Relaxed structures from a DFT study of interstitial W in AlAs (F-43m)

They can include metastable forms and reference structures, such as a clean host or a free molecule. Learned potentials proposed many of the starting structures, and made any amorphous part.

A periodic cell (Al27As27W, charge +4, net moment 2 μB), relaxed in r2SCAN with forces of up to 0.13 eV/Å left:
55
Lattice="-8.5181 0 8.5181 0 8.5181 8.5181 -8.5181 8.5181 0" pbc="T T T"
Al -2.805 2.801 0.017
Al -5.719 5.718 0.008
Al -8.516 8.515 0.004
Al -2.808 0.003 2.811
Al -0.018 2.801 2.809
Al -5.668 2.853 2.85
Al -8.507 5.717 2.803
Al -2.846 5.687 2.847
As -4.26 4.266 4.261
As -7.092 7.096 4.265
As -9.95 9.941 4.268
Al -8.538 8.513 5.63
Al -5.71 0.005 5.712
Al -8.5 2.801 5.716
Al -2.85 2.853 5.671
Al -5.671 5.687 5.676
Al -0.01 5.719 5.721
Al -11.262 5.798 5.773
Al -5.845 11.273 5.84
As -7.088 4.263 7.093
As -4.258 7.095 7.095
As -12.773 9.943 7.088
As -9.944 12.769 7.094
As -9.885 7.131 7.158
As -7.167 9.838 7.172
Al -5.711 2.801 8.507
Al -8.518 5.627 8.52
Al -2.797 5.718 8.514
Al -11.413 8.513 8.501
Al -5.623 8.512 8.538
Al -8.519 11.411 8.52
As -9.947 4.262 9.949
As -12.777 7.095 9.945
As -7.155 7.135 9.881
As -9.871 9.839 9.87
As -15.631 9.935 9.927
As -7.092 12.769 9.945
As -9.926 15.628 9.933
As -4.264 9.941 9.952
As -12.765 12.764 9.974
Al -11.195 11.275 11.199
Al -5.775 5.798 11.264
Al -14.237 8.525 11.32
Al -8.5 8.514 11.41
As -9.944 7.097 12.776
As -7.086 9.942 12.772
As -12.777 9.991 12.78
W -12.777 12.697 12.782
As -15.586 12.764 12.789
As -9.969 12.764 12.772
As -12.777 15.585 12.78
Al -11.315 8.526 14.241
As -9.92 9.934 15.635
As -12.788 12.763 15.584
As -15.626 15.629 15.627

A periodic cell (Al27As27W, charge +2, net moment 2 μB), relaxed in r2SCAN with forces of up to 0.13 eV/Å left:
55
Lattice="-8.5181 0 8.5181 0 8.5181 8.5181 -8.5181 8.5181 0" pbc="T T T"
Al -0.025 2.795 2.809
Al -2.861 5.658 2.833
Al -5.72 8.508 2.803
As -4.272 4.246 4.25
As -7.108 7.081 4.249
As -9.949 9.927 4.265
Al -8.527 8.495 5.643
Al -2.857 2.831 5.665
Al -5.688 5.658 5.661
Al -0.024 5.686 5.7
Al -2.83 8.503 5.689
Al -11.279 5.807 5.752
Al -5.831 11.244 5.756
As -7.107 4.244 7.079
As -4.27 7.076 7.081
As -12.778 9.928 7.09
As -9.949 12.752 7.091
As -9.881 7.117 7.157
As -7.144 9.853 7.152
Al -5.712 2.796 8.5
Al -8.512 5.613 8.526
Al -2.82 5.684 8.502
Al -11.399 8.494 8.508
Al -5.645 8.48 8.526
Al -0.015 8.508 8.506
Al -2.834 11.319 8.504
Al -8.525 11.363 8.511
Al -5.723 14.21 8.501
As -9.96 4.245 9.932
As -12.792 7.082 9.93
As -7.126 7.094 9.909
As -9.884 9.849 9.887
As -15.641 9.924 9.918
As -4.275 9.932 9.932
As -12.763 12.744 9.939
As -7.109 12.761 9.928
As -9.948 15.618 9.916
Al -11.268 11.237 11.214
Al -5.743 5.738 11.31
Al -2.817 8.521 11.325
Al -8.536 14.21 11.317
Al -8.511 8.478 11.389
Al -5.686 11.351 11.351
As -9.959 7.077 12.765
As -7.107 9.932 12.761
As -12.788 9.973 12.764
As -15.631 12.748 12.79
W -12.784 12.77 12.773
As -9.995 12.756 12.755
As -12.768 15.622 12.787
Al -5.716 8.52 14.218
Al -8.534 11.316 14.204
As -9.947 9.92 15.61
As -12.8 12.758 15.557
As -15.642 15.618 15.608

A periodic cell (Al27As27W), relaxed in r2SCAN with forces of up to 0.14 eV/Å left:
55
Lattice="-8.5181 0 8.5181 0 8.5181 8.5181 -8.5181 8.5181 0" pbc="T T T"
Al -2.842 5.677 2.844
Al -11.35 8.512 2.837
Al -8.506 11.35 2.848
As -4.26 4.253 4.262
As -7.1 7.095 4.253
As -9.936 9.937 4.266
Al -11.315 5.727 5.727
Al -5.678 5.678 5.678
Al -8.52 8.504 5.666
Al -5.734 11.297 5.738
Al -11.354 11.354 5.685
Al -8.505 14.2 5.701
As -7.092 4.25 7.093
As -9.916 7.101 7.124
As -4.252 7.094 7.098
As -12.774 9.936 7.101
As -7.114 9.9 7.122
As -9.931 12.773 7.106
Al -8.523 0.017 8.519
Al -8.515 5.644 8.522
Al -11.374 8.504 8.519
Al -5.658 8.503 8.525
Al -14.19 11.35 8.531
Al -8.517 11.356 8.522
Al -2.844 11.352 8.511
Al -11.337 14.201 8.53
Al -5.699 14.204 8.508
As -9.942 4.252 9.948
As -12.785 7.094 9.94
As -7.117 7.103 9.923
As -15.618 9.944 9.937
As -9.918 9.9 9.924
As -4.261 9.938 9.941
As -12.76 12.788 9.936
As -7.104 12.775 9.934
As -9.931 15.637 9.93
Al -5.719 5.726 11.319
Al -11.303 11.299 11.301
Al -8.531 14.203 11.339
Al -14.206 8.525 11.351
Al -8.513 8.504 11.38
Al -5.683 11.355 11.356
As -9.937 7.092 12.786
As -12.782 9.937 12.775
As -7.097 9.937 12.779
As -15.617 12.787 12.794
W -12.78 12.792 12.778
As -9.939 12.792 12.76
As -12.775 15.627 12.78
Al -11.351 8.525 14.202
Al -8.53 11.353 14.19
Al -14.201 17.026 14.207
As -9.941 9.947 15.615
As -12.795 12.79 15.622
As -15.628 15.639 15.628

A periodic cell (Al27As27W, charge -2), relaxed in r2SCAN with forces of up to 0.12 eV/Å left:
55
Lattice="-8.5181 0 8.5181 0 8.5181 8.5181 -8.5181 8.5181 0" pbc="T T T"
Al -5.674 2.844 2.847
Al -2.84 5.679 2.838
Al -2.858 0.032 2.858
Al -5.644 8.464 2.87
As -4.258 4.279 4.261
As -7.123 7.087 4.272
As -9.928 9.956 4.261
Al -2.879 8.465 5.647
Al -5.656 0.031 5.67
Al -2.843 2.843 5.676
Al -11.334 5.737 5.715
Al -5.678 5.679 5.683
Al -8.525 8.514 5.668
Al -5.687 11.264 5.738
As -7.103 4.23 7.105
As -9.913 7.1 7.11
As -4.275 7.096 7.118
As -7.124 9.904 7.134
As -12.767 9.956 7.104
As -9.929 12.793 7.106
Al -8.523 0.018 8.516
Al -8.516 5.628 8.522
Al -11.37 8.513 8.507
Al -5.66 8.51 8.538
Al -2.861 11.348 8.491
Al -8.516 11.353 8.523
Al -11.354 14.211 8.537
Al -14.176 11.341 8.55
As -9.931 4.23 9.936
As -12.76 7.096 9.92
As -7.118 7.097 9.935
As -9.905 9.904 9.913
As -4.264 9.956 9.937
As -12.753 12.785 9.927
As -7.107 12.796 9.937
As -9.945 15.655 9.937
As -15.593 9.913 9.962
Al -5.702 5.731 11.33
Al -11.35 11.264 11.301
Al -8.505 8.511 11.38
Al -16.993 11.348 11.374
Al -8.552 14.208 11.351
As -9.952 12.778 12.736
As -9.915 7.087 12.769
As -12.782 9.914 12.774
As -7.106 9.956 12.784
As -15.605 12.771 12.821
W -12.778 12.796 12.778
As -12.776 15.663 12.781
Al -8.561 11.353 14.185
Al -17.004 14.204 14.208
As -9.97 9.92 15.59
As -12.804 12.792 15.629
As -15.614 15.654 15.618
Al -14.202 14.214 17.022

A periodic cell (Al27As27W, charge -2, net moment 2 μB), relaxed in r2SCAN:
55
Lattice="-8.5181 0 8.5181 0 8.5181 8.5181 -8.5181 8.5181 0" pbc="T T T"
Al -0.074 0.056 0.048
Al -2.833 2.85 0.028
Al -2.771 0.057 2.812
Al -5.681 8.494 2.813
As -4.247 4.259 4.268
As -7.101 7.091 4.255
As -9.909 9.966 4.268
Al -5.675 5.675 5.687
Al -8.526 8.502 5.687
Al -2.836 8.51 5.682
Al -5.71 11.306 5.651
Al -11.338 11.363 5.705
As -7.103 4.257 7.105
As -9.975 7.086 7.062
As -4.249 7.091 7.118
As -12.78 9.926 7.086
As -7.107 9.908 7.115
As -9.904 12.787 7.117
Al -8.53 5.703 8.505
Al -11.363 8.507 8.51
Al -5.676 8.502 8.549
Al -14.189 11.345 8.52
Al -8.504 11.347 8.538
Al -11.349 14.178 8.544
As -9.949 4.284 9.932
As -12.794 7.079 9.908
As -15.63 9.951 9.948
As -4.246 9.956 9.938
As -7.071 12.795 9.915
As -7.089 7.07 9.962
As -9.92 9.909 9.957
As -12.784 12.769 9.962
As -9.934 15.611 9.954
Al -8.546 2.843 11.324
Al -11.357 5.706 11.368
Al -8.487 8.497 11.398
Al -11.352 11.344 11.364
Al -5.686 11.35 11.366
Al -14.17 14.175 11.435
Al -8.515 14.169 11.354
As -12.736 15.773 12.587
As -15.688 12.699 12.724
As -9.91 7.078 12.817
As -12.782 9.906 12.755
As -7.066 9.92 12.823
As -9.972 12.801 12.787
Al -11.48 14.266 14.133
Al -8.532 11.358 14.186
W -14.159 14.195 14.239
Al -14.166 16.919 14.232
Al -16.942 14.208 14.264
As -9.97 9.97 15.623
As -12.756 12.621 15.614
As -15.752 15.786 15.722
Al -14.232 14.244 16.922

A periodic cell (Al27As27W, charge -1, net moment 1 μB), relaxed in r2SCAN with forces of up to 0.13 eV/Å left:
55
Lattice="-8.5181 0 8.5181 0 8.5181 8.5181 -8.5181 8.5181 0" pbc="T T T"
Al -2.844 0.01 2.846
Al -5.68 2.839 2.841
Al -2.841 5.678 2.842
Al -5.668 8.499 2.849
As -4.259 4.262 4.262
As -7.11 7.092 4.262
As -9.932 9.945 4.262
Al -5.672 0.009 5.68
Al -11.325 5.732 5.72
Al -5.677 5.678 5.68
Al -8.523 8.507 5.667
Al -2.857 8.499 5.666
Al -5.709 11.279 5.738
Al -11.356 11.356 5.683
As -7.096 4.24 7.098
As -9.914 7.099 7.118
As -4.263 7.096 7.107
As -12.772 9.944 7.103
As -7.119 9.902 7.128
As -9.929 12.781 7.106
Al -8.523 0.02 8.517
Al -8.515 5.634 8.522
Al -11.371 8.507 8.514
Al -5.659 8.505 8.531
Al -14.181 11.348 8.541
Al -8.517 11.351 8.522
Al -2.854 11.352 8.5
Al -11.344 14.206 8.532
As -9.939 4.241 9.943
As -12.773 7.096 9.931
As -7.117 7.098 9.929
As -15.606 9.932 9.948
As -9.911 9.902 9.92
As -4.261 9.947 9.938
As -12.755 12.788 9.932
As -7.106 12.784 9.935
As -9.937 15.646 9.932
Al -5.709 5.728 11.325
Al -11.328 11.279 11.302
Al -8.54 14.206 11.344
Al -8.508 8.505 11.38
Al -17.008 11.351 11.372
As -9.947 12.787 12.745
As -9.927 7.09 12.779
As -12.783 9.926 12.774
As -7.103 9.947 12.783
As -15.61 12.779 12.81
W -12.779 12.795 12.778
As -12.775 15.646 12.781
Al -8.547 11.356 14.186
Al -17.014 14.201 14.214
As -9.955 9.935 15.602
As -12.802 12.793 15.625
As -15.622 15.647 15.624
Al -14.211 14.209 17.025

A periodic cell (Al27As27W, charge +1, net moment 1 μB), relaxed in r2SCAN with forces of up to 0.13 eV/Å left:
55
Lattice="-8.5181 0 8.5181 0 8.5181 8.5181 -8.5181 8.5181 0" pbc="T T T"
Al -0.013 2.814 2.829
Al -2.86 5.664 2.835
As -7.102 7.084 4.24
As -4.27 4.241 4.25
As -9.947 9.924 4.26
Al -8.541 8.473 5.644
Al -2.851 2.825 5.67
Al -11.318 5.716 5.711
Al -5.683 5.665 5.663
Al -8.531 14.195 5.705
Al -5.817 11.29 5.792
As -7.098 4.245 7.081
As -9.928 7.075 7.114
As -4.258 7.081 7.082
As -7.146 9.839 7.135
As -12.783 9.925 7.09
As -9.941 12.747 7.097
Al -5.693 2.816 8.51
Al -8.527 5.62 8.511
Al -11.4 8.475 8.498
Al -5.654 8.474 8.526
Al -8.528 11.333 8.512
Al -2.846 11.337 8.51
Al -11.33 14.194 8.511
Al -5.729 14.198 8.504
As -9.957 4.245 9.94
As -12.803 7.083 9.936
As -7.127 7.075 9.91
As -9.908 9.84 9.891
As -15.637 9.942 9.921
As -4.272 9.927 9.931
As -12.753 12.755 9.93
As -7.116 12.752 9.922
As -9.939 15.629 9.917
Al -11.24 11.293 11.23
Al -5.736 5.712 11.31
Al -14.225 8.533 11.335
Al -2.831 8.509 11.336
Al -5.689 11.345 11.348
Al -8.53 14.2 11.311
Al -8.513 8.473 11.38
As -9.945 12.759 12.735
As -9.957 7.081 12.776
As -7.108 9.925 12.762
As -12.79 10 12.768
As -15.63 12.755 12.801
W -12.789 12.764 12.768
As -12.786 15.621 12.77
Al -11.356 8.529 14.198
Al -5.705 8.509 14.204
Al -8.525 11.335 14.192
As -9.946 9.945 15.608
As -12.824 12.758 15.604
As -15.641 15.628 15.614
Al -8.533 8.527 17.023

A periodic cell (Al27As27W, charge +3, net moment 3 μB), relaxed in r2SCAN with forces of up to 0.13 eV/Å left:
55
Lattice="-8.5181 0 8.5181 0 8.5181 8.5181 -8.5181 8.5181 0" pbc="T T T"
Al -2.806 2.8 0.017
Al -5.715 5.711 0.013
Al -8.519 8.515 0.002
Al -2.803 0.01 2.807
Al -0.012 2.799 2.808
Al -8.508 5.71 2.806
Al -2.848 5.669 2.85
Al -5.715 8.504 2.806
Al -5.67 2.848 2.85
As -4.259 4.261 4.261
As -7.093 7.092 4.267
As -9.943 9.943 4.271
Al -8.517 8.515 5.637
Al -5.714 0.01 5.717
Al -8.505 2.799 5.715
Al -2.848 2.847 5.672
Al -5.671 5.669 5.672
Al -0.011 5.711 5.718
Al -2.802 8.503 5.718
Al -11.24 5.8 5.799
Al -5.797 11.238 5.799
As -7.092 4.265 7.094
As -4.265 7.092 7.095
As -12.768 9.943 7.094
As -9.942 12.77 7.096
As -9.872 7.157 7.168
As -7.154 9.875 7.16
Al -5.713 2.799 8.507
Al -8.518 5.624 8.521
Al -2.802 5.711 8.509
Al -11.404 8.515 8.521
Al -5.631 8.516 8.52
Al -8.518 11.396 8.521
As -9.943 4.265 9.947
As -12.773 7.092 9.946
As -7.165 7.161 9.872
As -15.625 9.928 9.931
As -9.881 9.875 9.882
As -4.268 9.943 9.948
As -7.093 12.771 9.945
As -9.929 15.625 9.932
As -12.769 12.77 9.976
Al -5.797 5.8 11.24
Al -11.24 11.238 11.241
Al -8.518 8.516 11.405
As -9.943 7.092 12.773
As -7.092 9.943 12.77
As -12.776 9.974 12.78
As -15.58 12.77 12.788
W -12.778 12.78 12.779
As -9.975 12.771 12.774
As -12.776 15.586 12.781
As -9.93 9.93 15.628
As -12.783 12.771 15.582
As -15.625 15.625 15.628

A periodic cell (Al64As64W, charge +2, net moment 2 μB), relaxed in r2SCAN:
129
Lattice="-11.3574 0 11.3574 0 11.3574 11.3574 -11.3574 11.3574 0" pbc="T T T"
Al -0.018 0.016 0.013
Al -2.826 2.824 0.015
Al -2.827 0.016 2.823
Al -5.67 2.846 2.841
Al -0.017 2.826 2.823
Al -8.515 5.684 2.841
Al -2.848 5.666 2.842
Al -11.357 8.528 2.84
Al -5.685 8.514 2.841
Al -8.533 11.354 2.84
As -4.267 4.264 4.267
As -7.1 7.101 4.257
As -9.935 9.932 4.263
As -12.78 12.78 4.26
Al -5.649 0.017 5.653
Al -8.516 2.848 5.682
Al -2.842 2.842 5.671
Al -0.009 5.65 5.656
Al -11.356 5.684 5.682
Al -5.686 5.684 5.682
Al -8.517 8.514 5.681
Al -2.847 8.514 5.682
Al -11.357 11.354 5.665
Al -5.686 11.354 5.682
As -7.1 4.262 7.098
As -9.94 7.101 7.098
As -4.262 7.1 7.097
As -12.782 9.93 7.094
As -7.101 9.939 7.097
As -15.619 12.782 7.102
As -9.931 12.781 7.093
As -12.779 15.621 7.1
Al -8.547 0.017 8.547
Al -11.357 2.845 8.528
Al -5.683 2.849 8.515
Al -8.516 5.684 8.513
Al -2.847 5.683 8.514
Al -11.356 8.514 8.514
Al -5.686 8.514 8.513
Al -0.008 8.545 8.544
Al -14.172 11.379 8.5
Al -8.515 11.354 8.512
Al -2.846 11.354 8.529
Al -11.384 14.167 8.497
Al -16.945 8.672 8.603
Al -8.667 16.927 8.615
As -9.931 4.264 9.931
As -12.783 7.094 9.928
As -7.101 7.1 9.937
As -9.932 9.933 9.93
As -4.265 9.929 9.932
As -18.454 12.781 9.936
As -12.777 12.775 9.95
As -7.094 12.781 9.927
As -15.622 15.625 9.935
As -12.778 18.456 9.933
As -15.546 9.993 10.008
As -10.001 15.538 10.011
Al -8.527 2.843 11.356
Al -11.355 5.666 11.351
Al -5.685 5.683 11.352
Al -14.167 8.491 11.387
Al -8.515 8.514 11.352
Al -2.844 8.524 11.356
Al -11.346 11.345 11.352
Al -17.056 11.379 11.382
Al -5.668 11.352 11.352
Al -14.205 14.205 11.35
Al -8.493 14.162 11.389
Al -11.38 17.055 11.381
As -12.78 4.266 12.776
As -15.628 7.094 12.771
As -9.933 7.096 12.778
As -18.461 9.93 12.771
As -12.771 9.941 12.783
As -7.097 9.932 12.778
As -21.294 12.78 12.775
As -15.606 12.774 12.777
As -9.942 12.769 12.785
As -4.267 12.779 12.775
As -18.457 15.622 12.779
As -12.775 15.608 12.779
As -7.096 15.627 12.771
As -15.624 18.456 12.78
As -9.929 18.461 12.77
As -12.78 21.294 12.775
Al -8.541 5.652 14.194
Al -11.371 8.496 14.184
Al -5.654 8.542 14.196
Al -14.204 11.344 14.208
Al -8.499 11.368 14.186
Al -17.059 14.166 14.171
Al -11.347 14.202 14.207
Al -14.172 17.055 14.174
As -12.78 7.096 15.622
As -15.627 9.933 15.622
As -9.973 9.967 15.581
As -18.464 12.781 15.625
As -12.769 12.769 15.61
As -7.099 12.782 15.619
As -15.541 15.535 15.551
As -21.313 15.61 15.601
As -9.934 15.627 15.62
As -18.437 18.438 15.641
As -12.784 18.461 15.626
As -15.611 21.315 15.603
Al -16.928 16.922 16.896
Al -8.587 8.607 16.983
Al -19.902 14.21 17.013
Al -14.212 19.901 17.013
Al -11.369 11.367 17.054
Al -14.165 14.161 17.061
As -15.679 18.45 18.449
As -12.78 9.934 18.456
As -15.627 12.78 18.459
As -9.936 12.782 18.455
As -12.783 15.626 18.458
As -18.455 15.677 18.454
As -21.286 18.44 18.473
W -18.455 18.459 18.458
As -18.442 21.308 18.47
Al -17.016 14.207 19.895
Al -14.209 17.013 19.893
As -18.463 18.451 21.229
As -12.78 12.779 21.289
As -15.604 15.604 21.308
As -21.311 21.315 21.301
Al -17.019 17.015 22.702
Al -19.9 19.901 22.699

A periodic cell (Al64As64W), relaxed in r2SCAN:
129
Lattice="-11.3574 0 11.3574 0 11.3574 11.3574 -11.3574 11.3574 0" pbc="T T T"
Al -0.005 0.01 0.005
Al -2.832 0.011 2.832
Al -5.678 2.842 2.84
Al -2.841 5.678 2.842
Al -5.681 8.517 2.84
Al -8.518 11.357 2.841
As -4.258 4.258 4.259
As -7.099 7.097 4.26
As -9.94 9.939 4.256
As -12.773 12.782 4.259
Al -8.517 2.838 5.679
Al -2.838 2.841 5.68
Al -5.677 5.677 5.678
Al -8.52 8.519 5.676
Al -2.838 8.517 5.682
Al -11.355 11.357 5.678
Al -5.678 11.355 5.678
As -7.097 4.259 7.099
As -9.936 7.097 7.096
As -4.258 7.097 7.101
As -12.778 9.933 7.09
As -7.097 9.935 7.098
As -15.622 12.776 7.091
As -9.931 12.779 7.093
As -12.773 15.623 7.096
Al -11.357 2.842 8.517
Al -8.518 5.677 8.518
Al -11.356 8.518 8.514
Al -5.675 8.518 8.52
Al -14.193 11.359 8.503
Al -8.517 11.355 8.517
Al -2.841 11.356 8.518
Al -17.034 14.195 8.518
Al -11.364 14.185 8.508
Al -14.194 17.036 8.521
Al -16.981 8.574 8.572
Al -8.576 16.977 8.577
As -9.937 4.258 9.938
As -12.776 7.093 9.928
As -7.095 7.097 9.937
As -9.939 9.938 9.939
As -4.255 9.938 9.94
As -18.461 12.777 9.932
As -12.778 12.771 9.931
As -7.093 12.778 9.93
As -15.612 15.614 9.94
As -12.771 18.461 9.935
As -15.585 9.961 9.968
As -9.963 15.581 9.966
Al -14.196 2.844 11.357
Al -8.516 2.841 11.358
Al -11.354 5.677 11.354
Al -14.188 8.5 11.365
Al -8.513 8.517 11.356
Al -17.05 11.359 11.361
Al -11.357 11.354 11.36
Al -5.676 11.356 11.354
Al -14.195 14.19 11.359
Al -8.505 14.185 11.366
Al -17.032 17.036 11.359
Al -11.362 17.043 11.363
Al -14.195 19.873 11.358
As -12.778 4.264 12.776
As -15.625 7.092 12.776
As -9.928 7.092 12.776
As -18.463 9.933 12.777
As -12.774 9.927 12.778
As -7.088 9.932 12.777
As -21.295 12.782 12.78
As -15.621 12.771 12.775
As -9.929 12.771 12.78
As -4.259 12.783 12.773
As -18.457 15.623 12.779
As -12.776 15.617 12.778
As -7.094 15.624 12.775
As -15.619 18.462 12.782
As -9.934 18.462 12.773
As -12.776 21.299 12.776
Al -11.359 2.843 14.194
Al -11.361 8.5 14.191
Al -14.193 11.354 14.195
Al -8.5 11.358 14.194
Al -17.046 14.185 14.188
Al -11.356 14.19 14.196
Al -19.875 17.032 14.215
Al -14.19 17.043 14.191
Al -8.52 17.037 14.196
Al -17.025 19.882 14.217
Al -11.358 19.873 14.196
As -12.776 7.092 15.626
As -15.614 9.938 15.615
As -9.965 9.961 15.587
As -18.46 12.779 15.623
As -12.772 12.77 15.623
As -7.09 12.777 15.623
As -21.299 15.616 15.612
As -15.587 15.58 15.589
As -9.939 15.614 15.614
As -18.448 18.459 15.62
As -12.782 18.462 15.62
As -15.605 21.312 15.604
Al -8.569 8.573 16.983
Al -19.881 14.215 17.03
Al -14.186 14.184 17.047
Al -22.693 17.033 17.037
Al -16.976 16.978 16.974
Al -11.358 17.037 17.032
Al -14.217 19.883 17.025
Al -17.03 22.694 17.032
Al -11.359 11.358 17.052
As -15.621 18.461 18.446
As -12.775 9.932 18.464
As -15.623 12.779 18.46
As -9.931 12.778 18.462
As -18.456 15.625 18.453
As -12.779 15.624 18.458
As -21.288 18.46 18.464
W -18.454 18.461 18.454
As -18.456 21.293 18.458
Al -17.032 14.216 19.88
Al -14.215 17.033 19.875
Al -22.693 19.881 19.886
Al -19.88 22.697 19.881
As -12.78 12.782 21.294
As -15.614 15.617 21.297
As -18.465 18.463 21.289
As -21.305 21.31 21.305
Al -17.037 17.033 22.694
Al -19.885 19.883 22.696

A periodic cell (Al64As64W, charge +1, net moment 1 μB), relaxed in r2SCAN:
129
Lattice="-11.3574 0 11.3574 0 11.3574 11.3574 -11.3574 11.3574 0" pbc="T T T"
Al -0.011 0.018 0.01
Al -2.831 2.838 0.008
Al -2.829 0.018 2.828
Al -5.676 2.844 2.843
Al -0.009 2.838 2.83
Al -8.516 5.683 2.842
Al -2.845 5.674 2.845
Al -11.358 8.524 2.838
Al -5.684 8.519 2.841
Al -8.527 11.36 2.844
As -4.264 4.263 4.265
As -7.099 7.103 4.26
As -9.937 9.936 4.26
As -12.776 12.786 4.261
Al -5.662 0.001 5.665
Al -8.515 2.841 5.681
Al -2.842 2.843 5.676
Al -11.353 5.683 5.68
Al -5.683 5.683 5.682
Al -8.515 8.52 5.681
Al -2.842 8.518 5.683
Al -11.352 11.361 5.67
Al -5.684 11.364 5.683
As -7.099 4.261 7.098
As -9.936 7.103 7.098
As -4.261 7.103 7.099
As -12.777 9.934 7.089
As -7.098 9.944 7.098
As -15.619 12.777 7.099
As -9.925 12.79 7.089
As -12.777 15.623 7.097
Al -8.533 0.001 8.532
Al -11.353 2.843 8.52
Al -5.681 2.842 8.516
Al -14.199 5.671 8.529
Al -8.514 5.683 8.514
Al -2.843 5.682 8.516
Al -11.354 8.519 8.513
Al -5.681 8.52 8.516
Al -14.187 11.359 8.503
Al -8.513 11.364 8.513
Al -2.845 11.36 8.526
Al -11.382 14.169 8.499
Al -11.352 19.889 8.545
Al -16.974 8.583 8.573
Al -8.65 16.985 8.645
As -9.932 4.263 9.932
As -12.774 7.098 9.932
As -7.098 7.103 9.937
As -9.929 9.938 9.93
As -4.26 9.936 9.936
As -18.456 12.777 9.935
As -12.783 12.767 9.941
As -7.088 12.791 9.924
As -15.62 15.621 9.934
As -12.778 18.457 9.938
As -15.583 9.956 9.971
As -9.995 15.543 9.996
Al -14.206 14.195 11.349
Al -8.546 19.89 11.348
Al -8.52 2.844 11.354
Al -17.025 5.672 11.352
Al -11.351 5.674 11.352
Al -5.681 5.682 11.354
Al -14.18 8.499 11.373
Al -8.513 8.518 11.356
Al -2.838 8.524 11.358
Al -11.35 11.347 11.351
Al -17.052 11.359 11.366
Al -5.67 11.36 11.352
Al -8.497 14.169 11.383
Al -11.378 17.045 11.378
As -12.777 4.271 12.776
As -15.622 7.098 12.779
As -9.932 7.098 12.775
As -18.466 9.933 12.775
As -12.777 9.939 12.777
As -7.088 9.933 12.778
As -21.293 12.786 12.778
As -15.615 12.768 12.772
As -9.939 12.767 12.783
As -4.262 12.786 12.775
As -18.458 15.624 12.778
As -12.777 15.6 12.777
As -7.095 15.625 12.775
As -15.616 18.456 12.776
As -9.937 18.458 12.777
As -12.777 21.303 12.776
Al -8.529 5.671 14.201
Al -11.372 8.499 14.182
Al -14.204 11.347 14.203
Al -8.502 11.36 14.188
Al -17.056 14.17 14.173
Al -11.348 14.195 14.206
Al -14.176 17.044 14.177
Al -17.008 19.889 14.204
As -12.779 7.097 15.622
As -15.625 9.938 15.624
As -9.97 9.957 15.584
As -18.467 12.791 15.63
As -12.771 12.767 15.613
As -7.097 12.776 15.62
As -15.559 15.544 15.56
As -21.309 15.624 15.603
As -9.933 15.621 15.62
As -18.435 18.447 15.626
As -12.776 18.458 15.616
As -15.606 21.317 15.606
Al -16.904 16.988 16.91
Al -11.355 5.67 17.026
Al -8.578 8.582 16.98
Al -19.886 14.239 17.027
Al -14.203 19.891 17.009
Al -11.366 11.36 17.051
Al -14.171 14.169 17.056
As -15.621 18.448 18.435
As -12.777 9.934 18.464
As -15.629 12.79 18.464
As -9.935 12.777 18.455
As -12.777 15.624 18.457
As -18.457 15.708 18.456
As -21.289 18.446 18.476
W -18.456 18.45 18.455
As -18.456 21.303 18.456
Al -17.026 14.239 19.883
As -12.779 12.786 21.292
As -15.604 15.623 21.307
As -18.477 18.447 21.283
As -21.306 21.317 21.303
